V2Pd3 (Cmcm)

The starting structure is a calculated one from the Alexandria database (agm002191785).

Method
We optimised the atoms and lattice with plane-wave r2SCAN in VASP, keeping the symmetry. For comparison we relaxed it with PBEsol (VASP) and the machine-learned potential MACE-MPA-0.

Computing times, on virtual CPUs of a shared Intel Xeon server
Method | k-points | One run
r2SCAN (VASP) | 7×7×7 | not given
r2SCAN (GPAW) | 7×7×7 | 7.1 min on 8 CPUs
PBEsol (VASP) | 7×7×7 | not given
MS-B86bl (VASP) | 7×7×7 | not given
MACE-MPA-0 | n/a | 4 s on 1 CPU
One run is the wall time to compute the 10-atom cell from scratch, at fixed geometry with those k-points, plus any analysis of its bands, orbitals and charges, which differs between methods.

The density of states is a broadened average over interpolated bands, and can be 20% or more from the value at the Fermi level itself.

Structure
data_V2Pd3
_symmetry_space_group_name_H-M 'Cmcm'
_symmetry_Int_Tables_number 63
_cell_length_a 13.579
_cell_length_b 4.77
_cell_length_c 4.364
_cell_angle_alpha 90
_cell_angle_beta 90
_cell_angle_gamma 90
loop_
_atom_site_label
_atom_site_fract_x
_atom_site_fract_y
_atom_site_fract_z
V1 0.4 0.3276 0.25
Pd1 0 0.3226 0.25
Pd2 0.198 0.3278 0.25

Properties
Formation energy (eV/atom): r2SCAN gives −0.178, PBEsol gives −0.209, MACE-MPA-0 gives −0.196
Volume per atom (Å³): r2SCAN gives 14.13, PBEsol gives 13.81, MACE-MPA-0 gives 14.58
Bulk modulus (GPa): MACE-MPA-0 gives 147
Density of states at E_F (states/eV per atom): r2SCAN gives 1.24, PBEsol gives 1.28

It has no band gap in r2SCAN, and the states at the Fermi level are mainly V d and Pd d. The force field MEAM disagrees on the bulk modulus, giving 215 GPa.

Stability
At 0 K, MACE-MPA-0 finds no imaginary vibration in a supercell of 20 atoms.